Relaxed structures: Li2AgSb

Biaxial strain was applied to Li2AgSb in the (001) plane. Positive strain is tensile. Indices refer to the conventional cell of the ordered crystal (Cmcm). The atoms and the rest of the lattice relaxed, so that the only stress is the imposed one.

Li2AgSb (Cmcm), +0.8% biaxial strain in the (001) plane, relaxed in PBE (VASP):
{"group": "Cmcm", "cell": {"a": 8.157, "b": 7.446, "c": 5.522}, "sites": [["Ag", "4b", 0, 0.5, 0], ["Li", "8g", 0.1802, 0.1615, 0.25], ["Sb", "4c", 0, 0.1821, 0.75]]}

Li2AgSb (Cmcm), +1.6% biaxial strain in the (001) plane, relaxed in PBE (VASP):
{"group": "Cmcm", "cell": {"a": 8.222, "b": 7.506, "c": 5.502}, "sites": [["Ag", "4b", 0, 0.5, 0], ["Li", "8g", 0.1802, 0.1607, 0.25], ["Sb", "4c", 0, 0.1836, 0.75]]}

Li2AgSb (Cmcm), +2.4% biaxial strain in the (001) plane, relaxed in PBE (VASP):
{"group": "Cmcm", "cell": {"a": 8.286, "b": 7.565, "c": 5.482}, "sites": [["Ag", "4b", 0, 0.5, 0], ["Li", "8g", 0.1802, 0.1599, 0.75], ["Sb", "4c", 0, 0.1851, 0.25]]}

Li2AgSb (Cmcm), +2.4% biaxial strain in the (001) plane, other dimensions held, relaxed in PBE (VASP):
{"group": "Cmcm", "cell": {"a": 8.286, "b": 7.565, "c": 5.544}, "sites": [["Ag", "4b", 0, 0.5, 0], ["Li", "8g", 0.1804, 0.1596, 0.75], ["Sb", "4c", 0, 0.1859, 0.25]]}
